Relaxed structures: SnGe

Shear strain was applied to SnGe between [010] and [001]. The strain is the decrease of the right angle between them, in hundredths of a radian. Indices refer to the conventional cell of the ordered crystal (Pm). On the cubic axes of the simpler crystal in which Ge and Sn aren't told apart, [001] is of the type <111> and [010] is of the type <110>. Only the atoms relaxed in the strained cells.

SnGe (Pm), relaxed in PBEsol (GPAW):
{"group": "Pm", "cell": {"a": 7.495, "b": 4.323, "c": 10.555, "beta": 90.08}, "sites": [["Ge", "1a", 0.3357, 0, 0.8258], ["Ge", "1a", 0.6796, 0, 0.1571], ["Ge", "1a", 0.995, 0, 0.5103], ["Ge", "1b", 0.5052, 0.5, 0.4952], ["Ge", "1b", 0.8211, 0.5, 0.0809], ["Ge", "1b", 0.8295, 0.5, 0.8461], ["Sn", "1a", 0.3468, 0, 0.0746], ["Sn", "1a", 0.6702, 0, 0.4097], ["Sn", "1a", 0.9947, 0, 0.761], ["Sn", "1b", 0.1534, 0.5, 0.164], ["Sn", "1b", 0.1641, 0.5, 0.4294], ["Sn", "1b", 0.5047, 0.5, 0.7459]]}

SnGe (Pm), +1.12% shear strain between [010] and [001], relaxed in PBEsol (GPAW):
12
Lattice="0 -0.0088 7.4952 4.3231 0.0242 0 0.059 10.5553 -0.0029" pbc="T T T"
Sn 2.164 1.742 1.149
Sn 2.193 4.543 1.229
Ge 4.37 8.737 2.514
Sn 0.005 0.785 2.599
Ge 2.188 5.235 3.785
Sn 2.209 7.881 3.78
Sn 0.028 4.319 5.022
Ge 4.328 1.677 5.094
Ge 2.165 0.858 6.154
Ge 2.211 8.935 6.215
Ge 4.353 5.402 7.457
Sn 0.05 8.024 7.453

SnGe (Pm), +2.25% shear strain between [010] and [001], relaxed in PBEsol (GPAW):
12
Lattice="-0.0001 -0.0088 7.4952 4.3231 0.0487 0 0.1186 10.5553 -0.0029" pbc="T T T"
Sn 2.167 1.754 1.149
Sn 2.224 4.555 1.229
Ge 4.416 8.762 2.514
Sn 0.01 0.785 2.599
Ge 2.216 5.247 3.785
Sn 2.258 7.893 3.78
Sn 0.056 4.319 5.022
Ge 4.332 1.701 5.094
Ge 2.17 0.87 6.154
Ge 2.26 8.947 6.215
Ge 4.382 5.427 7.457
Sn 0.1 8.024 7.454

SnGe (Pm), +3.38% shear strain between [010] and [001], relaxed in PBEsol (GPAW):
12
Lattice="-0.0001 -0.0088 7.4952 4.3231 0.0732 0 0.1782 10.5553 -0.0029" pbc="T T T"
Sn 2.169 1.766 1.149
Sn 2.255 4.567 1.229
Ge 4.463 8.787 2.514
Sn 0.015 0.785 2.599
Ge 2.243 5.259 3.785
Sn 2.306 7.905 3.78
Sn 0.084 4.319 5.022
Ge 4.337 1.726 5.094
Ge 2.174 0.882 6.154
Ge 2.31 8.959 6.215
Ge 4.412 5.451 7.457
Sn 0.151 8.024 7.454
